Relaxed structures: MgSiP2

Films of MgSiP2 with (010) faces were cut to different thicknesses. Each has the bulk's composition, and bare surfaces. The in-plane lattice was held at the bulk's, and all atoms relaxed.

The (010) surface of MgSiP2 (Pna21), 4.0 Å film, relaxed in PBEsol (VASP):
8
Lattice="6.3238 0 0 0 6.5478 0 0 0 15.3526" pbc="T T F"
P 0.735 0.649 6.179
P 4.26 2.82 6.752
Si 0.062 2.373 7.219
Mg 2.873 0.821 7.435
Mg 6.035 5.727 7.917
Si 3.224 4.175 8.133
P 1.098 3.728 8.6
P 3.897 5.899 9.174

The (010) surface of MgSiP2 (Pna21), 8.1 Å film, relaxed in PBEsol (VASP):
16
Lattice="6.3238 0 0 0 6.5478 0 0 0 19.3779" pbc="T T F"
P 0.577 0.618 6.243
P 4.17 3.008 6.756
Mg 2.956 0.816 6.982
Si 6.235 2.375 7.23
Mg 0.093 6.083 8.505
P 0.991 3.725 8.599
Si 3.271 3.695 8.686
P 3.891 5.872 8.824
P 3.891 2.598 10.554
Si 3.271 0.421 10.692
P 0.991 0.451 10.779
Mg 0.093 2.809 10.873
Si 6.235 5.648 12.147
Mg 2.956 4.09 12.396
P 4.17 6.282 12.622
P 0.577 3.892 13.135

The (010) surface of MgSiP2 (Pna21), 12.1 Å film, relaxed in PBEsol (VASP):
24
Lattice="6.3238 0 0 0 6.5478 0 0 0 23.4032" pbc="T T F"
P 0.552 0.506 6.257
P 4.154 2.947 6.772
Mg 2.922 0.758 7.016
Si 6.218 2.283 7.205
P 0.993 3.677 8.508
Mg 0.03 6.004 8.529
Si 3.262 3.642 8.704
P 3.841 5.825 8.886
P 3.904 2.54 10.558
Si 3.19 0.403 10.729
Mg 0.119 2.747 10.729
P 0.929 0.35 10.771
P 4.091 6.198 12.632
Mg 3.281 3.801 12.675
Si 0.028 6.145 12.674
P 0.742 4.008 12.846
P 0.679 0.722 14.518
Si 0.1 2.905 14.699
Mg 3.192 0.544 14.874
P 4.155 2.87 14.895
Si 3.056 4.264 16.198
Mg 6.084 5.79 16.387
P 0.992 3.6 16.631
P 3.714 6.041 17.147
